Relaxed structures: WCr5

In WCr5, a fraction x of the W atoms was replaced by Re. Every composition used one cell of 12 atoms with 2 of these sites, and the atoms and the lattice relaxed.

WCr5 (P-1), relaxed in r2SCAN:
{"group": "P-1", "cell": {"a": 2.903, "b": 4.796, "c": 5.8, "alpha": 107.46, "beta": 90.0, "gamma": 107.56}, "sites": [["Cr", "1b", 0, 0, 0.5], ["Cr", "2i", 0.329, 0.6579, 0.658], ["Cr", "2i", 0.3319, 0.6634, 0.1738], ["W", "1a", 0, 0, 0]]}

WCr5 (P-1), relaxed in PBEsol:
{"group": "P-1", "cell": {"a": 2.887, "b": 4.771, "c": 5.773, "alpha": 72.48, "beta": 90.0, "gamma": 72.47}, "sites": [["Cr", "1b", 0, 0, 0.5], ["Cr", "2i", 0.3291, 0.3421, 0.6579], ["Cr", "2i", 0.3322, 0.3361, 0.1741], ["W", "1a", 0, 0, 0]]}

WCr5 (P-1), relaxed in HSE06:
{"group": "P-1", "cell": {"a": 2.89, "b": 4.771, "c": 5.77, "alpha": 107.37, "beta": 90.02, "gamma": 107.62}, "sites": [["Cr", "1b", 0, 0, 0.5], ["Cr", "2i", 0.3285, 0.6571, 0.6573], ["Cr", "2i", 0.3309, 0.6624, 0.1746], ["W", "1a", 0, 0, 0]]}

WCr5 (P-1), relaxed in HISS+SOC:
{"group": "P-1", "cell": {"a": 2.892, "b": 4.775, "c": 5.776, "alpha": 72.7, "beta": 89.95, "gamma": 72.4}, "sites": [["Cr", "1b", 0, 0, 0.5], ["Cr", "2i", 0.3284, 0.3424, 0.6573], ["Cr", "2i", 0.3308, 0.3388, 0.1747], ["W", "1a", 0, 0, 0]]}

ReWCr10 (P-1), relaxed in PBEsol:
{"group": "P-1", "cell": {"a": 4.763, "b": 5.751, "c": 6.271, "alpha": 103.21, "beta": 110.2, "gamma": 107.62}, "sites": [["Cr", "2i", 0.0004, 0.6653, 0.6588], ["Cr", "2i", 0.0022, 0.8365, 0.3425], ["Cr", "2i", 0.489, 0.0785, 0.8274], ["Cr", "2i", 0.4901, 0.5797, 0.8261], ["Cr", "2i", 0.4984, 0.2491, 0.4988], ["Re", "1a", 0, 0, 0], ["W", "1c", 0, 0.5, 0]]}

ReWCr10 (P-1), relaxed in HSE06:
{"group": "P-1", "cell": {"a": 4.76, "b": 5.757, "c": 6.277, "alpha": 103.2, "beta": 110.27, "gamma": 107.59}, "sites": [["Cr", "2i", 0.0007, 0.6658, 0.6587], ["Cr", "2i", 0.0014, 0.8366, 0.3423], ["Cr", "2i", 0.4886, 0.0777, 0.8271], ["Cr", "2i", 0.4891, 0.5798, 0.8259], ["Cr", "2i", 0.4987, 0.2493, 0.4991], ["Re", "1a", 0, 0, 0], ["W", "1c", 0, 0.5, 0]]}

ReWCr10 (P-1), relaxed in HISS+SOC:
{"group": "P-1", "cell": {"a": 4.759, "b": 5.756, "c": 6.278, "alpha": 103.21, "beta": 110.27, "gamma": 107.56}, "sites": [["Cr", "2i", 0.0001, 0.3341, 0.3413], ["Cr", "2i", 0.0016, 0.8368, 0.3421], ["Cr", "2i", 0.4887, 0.0777, 0.8272], ["Cr", "2i", 0.4888, 0.58, 0.8263], ["Cr", "2i", 0.499, 0.2493, 0.4992], ["Re", "1a", 0, 0, 0], ["W", "1c", 0, 0.5, 0]]}

ReCr5 (P-1), relaxed in r2SCAN:
{"group": "P-1", "cell": {"a": 2.884, "b": 4.774, "c": 5.764, "alpha": 107.47, "beta": 90.01, "gamma": 107.5}, "sites": [["Cr", "1b", 0, 0, 0.5], ["Cr", "2i", 0.3304, 0.6604, 0.6591], ["Cr", "2i", 0.3313, 0.6619, 0.1721], ["Re", "1a", 0, 0, 0]]}

ReCr5 (P-1), relaxed in PBEsol:
{"group": "P-1", "cell": {"a": 2.868, "b": 4.747, "c": 5.738, "alpha": 72.54, "beta": 89.99, "gamma": 72.55}, "sites": [["Cr", "1b", 0, 0, 0.5], ["Cr", "2i", 0.3306, 0.3397, 0.6584], ["Cr", "2i", 0.331, 0.3388, 0.1726], ["Re", "1a", 0, 0, 0]]}

ReCr5 (P-1), relaxed in HSE06:
{"group": "P-1", "cell": {"a": 2.867, "b": 4.755, "c": 5.736, "alpha": 72.47, "beta": 89.97, "gamma": 72.52}, "sites": [["Cr", "1b", 0, 0, 0.5], ["Cr", "2i", 0.3301, 0.3401, 0.659], ["Cr", "2i", 0.3315, 0.3377, 0.1722], ["Re", "1a", 0, 0, 0]]}
